Trigonal ZrNb4C2N3 from first principles

ZrNb4C2N3 was built from HfNb4C2N3 (R3m; itself made from NbN by substitution) by replacing Hf by Zr.

We optimised the atoms and lattice with plane-wave PBEsol in VASP, keeping the symmetry. For comparison we relaxed it with the machine-learned potential PET-MAD-S 1.6.

Computing times, on virtual CPUs of a shared server
Method | k-points | One run
PBEsol (VASP) | 12×12×12 | 2.3 min on 8 CPUs
SCAN (VASP) | 12×12×12 | 3.7 min on 16 CPUs
PET-MAD-S 1.6 | n/a | under 1 s on 1 CPU
One run is the wall time to compute the 10-atom cell from scratch, at fixed geometry with those k-points, plus any analysis of its bands, orbitals and charges, which differs between methods.

A machine-learned potential finds that this structure, once disturbed, distorts and gains at least 9 meV per atom. The density of states is a broadened average over interpolated bands, and can be 20% or more from the value at the Fermi level itself. The formation energy's elemental references include diamond-cubic C.

The crystal is trigonal (R3m). Its primitive cell in extended XYZ format, in Å:
10
Lattice="1.5714 2.7217 0 -1.5714 2.7217 0 0 -1.8145 12.8525" pbc="T T T"
C 0 1.814 10.185
C 0 1.814 2.624
N 0 0 0.08
N 0 0 7.641
N 0 3.629 5.166
Nb 0 3.629 8.953
Nb 0 1.814 6.426
Nb 0 0 3.831
Nb 0 3.629 1.393
Zr 0 0 11.538

Method | Formation energy (eV/atom) | Volume per atom (Å³) | Bulk modulus (GPa) | Density of states at E_F (states/eV per atom)
PBEsol | −1.110 | 10.99 | n/a | 0.40
PET-MAD-S 1.6 | −1.114 | 11.39 | 263 | n/a

It has no band gap in PBEsol, and the states at the Fermi level are mainly Nb d.

At 0 K, PET-MAD-S 1.6 finds it unstable, with imaginary vibration in a supercell of 40 atoms (down to 169i cm⁻¹).